Crystal record: Hf3Zr3RuN7 (I4mm)

Hf3Zr3RuN7 was built from Hf3Zr3TiN7 (I4mm; itself made from HfN by substitution) by replacing Ti by Ru.

How was it computed?
We optimised the atoms and lattice with plane-wave PBE in VASP, keeping the symmetry. For comparison we relaxed it with the machine-learned potential PET-OMAD-S.

Computing times, on virtual CPUs of a shared server
Method | k-points | One run
PBE (VASP) | 9×9×9 | 2.7 min on 8 CPUs
PET-OMAD-S | n/a | under 1 s on 1 CPU
One run is the wall time to compute the 14-atom cell from scratch, at fixed geometry with those k-points, plus any analysis of its bands, orbitals and charges, which differs between methods.

The density of states is a broadened average over interpolated bands, and can be 20% or more from the value at the Fermi level itself.

What does the calculation predict?
Property | PBE | PET-OMAD-S
Formation energy (eV/atom) | −1.437 | −1.619
Volume per atom (Å³) | 11.69 | 11.35
Bulk modulus (GPa) | n/a | 251
Density of states within 0.4 eV of E_F (states/eV per atom) | 0.36 | n/a

It has no band gap in PBE, and the states at the Fermi level are mainly Ru d, Hf d and Zr d.

What is known of its stability?
At 0 K, PET-OMAD-S finds no imaginary vibration in a supercell of 56 atoms.

Where are the atoms?
The crystal is tetragonal (I4mm). Its primitive cell in extended XYZ format, in Å:
14
Lattice="0 0 3.2162 0 -3.2162 0 15.8197 1.6081 1.6081" pbc="T T T"
N 2.198 0 3.216
N 4.496 -1.608 1.608
N 6.795 0 3.216
N 9.064 -1.608 1.608
N 11.331 0 3.216
N 13.567 -1.608 1.608
N 0.005 -1.608 1.608
Ru 15.794 -1.608 1.608
Zr 2.09 -1.608 1.608
Zr 4.51 0 3.216
Zr 13.745 0 3.216
Hf 6.776 -1.608 1.608
Hf 9.049 0 3.216
Hf 11.318 -1.608 1.608